Trigonal In6PN5 from first principles

This crystal was built from BN (P63mc) by replacing 16.7% of the N by P in an ordered pattern, then replacing B by In.

How was it computed?
Structure relaxed by PBEsol in a DFT program. Relaxed separately: the machine-learned potential PET-OMAD-S and r2SCAN.

Computing times, on virtual CPUs of a shared Intel Xeon (Granite Rapids) server
Method | k-points | One run
PBEsol | 5×5×5 | 72 s on 1 CPU
r2SCAN | 5×5×5 | 30 s on 1 CPU
PET-OMAD-S | n/a | under 1 s on 1 CPU
One run is the wall time to compute the 12-atom cell from scratch, at fixed geometry with those k-points, plus any analysis of its bands, orbitals and charges, which differs between methods.

The formation energy's elemental references include orthorhombic P.

What does the calculation predict?
Property | PBEsol | PET-OMAD-S | r2SCAN
Formation energy (eV/atom) | 0.022 | 0.005 | −0.083
Volume per atom (Å³) | 16.83 | 16.87 | 16.97
Bulk modulus (GPa) | 119 | 115 | n/a
Highest TO phonon at Γ (cm⁻¹) | 556 | 560 | n/a

It has no band gap in PBEsol. The tight-binding model GFN1-xTB disagrees on the volume per atom, giving 18.73 Å³.

What is known of its stability?
At 0 K, PBEsol finds no imaginary vibration at the zone centre. In PBEsol it is unstable against its elements.

Where are the atoms?
The crystal is trigonal (P31m). Its primitive cell in POSCAR format:
In6PN5
1.0
5.4503 3.1467 0
0 -6.2934 0
0 0 -5.8868
In P N
6 1 5
Direct
0.3333 0 0.9449
0.6667 0.6667 0.0072
0 0.3333 0.0072
0.9597 0.6264 0.5105
0.3333 0.3736 0.5105
0.7069 0 0.5105
0.3333 0 0.3738
0.6667 0.6667 0.3758
0 0.3333 0.3758
0.9874 0.654 0.878
0.3333 0.346 0.878
0.6793 0 0.878